Crystal record: Ca2Au2PSb (P3m1)

The starting structure is a calculated one from the Open Quantum Materials Database.

The geometry is from PBEsol (our DFT code, 420 eV cutoff) under symmetry constraints. Single-point runs followed with the hybrid HSE06 (our DFT code). Values from the machine-learned potential PET-OMat-S follow a separate relaxation.

Computing times, on virtual CPUs of a shared AMD EPYC server
Method | k-points | One run
PBEsol (our DFT code) | 10×10×5 | 41 s on 1 CPU
r2SCAN (VASP) | 10×10×5 | not given
HSE06 (our DFT code) | 10×10×5 | 43 s on 8 CPUs
HSE12s (our DFT code) | 5×5×3 | 33 s on 2 CPUs
PET-OMat-S | n/a | under 1 s on 1 CPU
One run is the wall time to compute the 6-atom cell from scratch, at fixed geometry with those k-points, plus any analysis of its bands, orbitals and charges, which differs between methods.

The formation energy's elemental references include orthorhombic P. HSE06 tends to make a metal's bands too wide and its moments too large, so a GGA is often nearer to measurement. The density of states is a broadened average over interpolated bands, and can be 20% or more from the value at the Fermi level itself.

Property | PBEsol | HSE06 | PET-OMat-S
Formation energy (eV/atom) | −0.821 | n/a | −0.797
Volume per atom (Å³) | 22.35 | n/a | 23.68
Bulk modulus (GPa) | 60 | n/a | 54
Density of states at E_F (states/eV per atom) | 0.12 | 0.04 | n/a
Shear modulus (GPa) | 31 | n/a | 25
Debye temperature from elasticity (K) | 235 | n/a | 215
Highest phonon at Γ (cm⁻¹) | 214 | n/a | 200

It has no band gap in PBEsol. It has none in HSE06 either.

At 0 K, PBEsol finds no imaginary vibration at the zone centre.

data_Ca2Au2PSb
_symmetry_space_group_name_H-M 'P3m1'
_symmetry_Int_Tables_number 156
_cell_length_a 4.448
_cell_length_b 4.448
_cell_length_c 7.827
_cell_angle_alpha 90
_cell_angle_beta 90
_cell_angle_gamma 120
loop_
_atom_site_label
_atom_site_fract_x
_atom_site_fract_y
_atom_site_fract_z
P1 0.6667 0.3333 0.2499
Ca1 0 0 0.9981
Ca2 0 0 0.47
Sb1 0.3333 0.6667 0.7579
Au1 0.3333 0.6667 0.2202
Au2 0.6667 0.3333 0.6971